Computed properties of Ge7S6Te (R-3m)

Ge7S6Te was derived from Pb7S6Te (R-3m; itself made from PbS by substitution) by replacing Pb by Ge.

VASP relaxed the cell in r2SCAN, with PBE PAW potentials (S, Ge_d, Te), a 500 eV cutoff, Gaussian smearing of 0.1 eV. A copy was also relaxed with PBEsol (Quantum ESPRESSO) and the machine-learned potential PET-MAD-S 1.6.

Computing times, on virtual CPUs of a shared Intel Xeon server
Method | k-points | One run
r2SCAN (VASP) | 9×9×9 | not given
PBEsol (Quantum ESPRESSO) | 9×9×9 | 7.2 min on 16 CPUs
PET-MAD-S 1.6 | n/a | under 1 s on 1 CPU
One run is the wall time to compute the 14-atom cell from scratch, at fixed geometry with those k-points, plus any analysis of its bands, orbitals and charges, which differs between methods.

A machine-learned potential finds that this structure, once disturbed, distorts and gains at least 38 meV per atom. Spin-orbit coupling is left out of the properties listed below, though the crystal holds Te. The formation energy's elemental references include the S8 molecule.

Property | r2SCAN | PBEsol | PET-MAD-S 1.6
Band gap (eV) | 0.03 | 0.00 | n/a
Formation energy (eV/atom) | −0.108 | −0.240 | −0.128
Volume per atom (Å³) | 20.52 | 19.90 | 20.86

The r2SCAN gap is so narrow that the bands may be crossed or inverted.

At 0 K, PET-MAD-S 1.6 finds it unstable, with imaginary vibration at the zone centre (down to 144i cm⁻¹).

Trigonal, R-3m (No. 166, hexagonal axes), with a = 3.877 Å, c = 66.208 Å
S 6c (0, 0, 0.2177), 6c (0, 0, 0.0695), 6c (0, 0, 0.3565)
Te 3b (0, 0, 1/2)
Ge 6c (0, 0, 0.1386), 6c (0, 0, 0.4259), 6c (0, 0, 0.2870), 3a (0, 0, 0)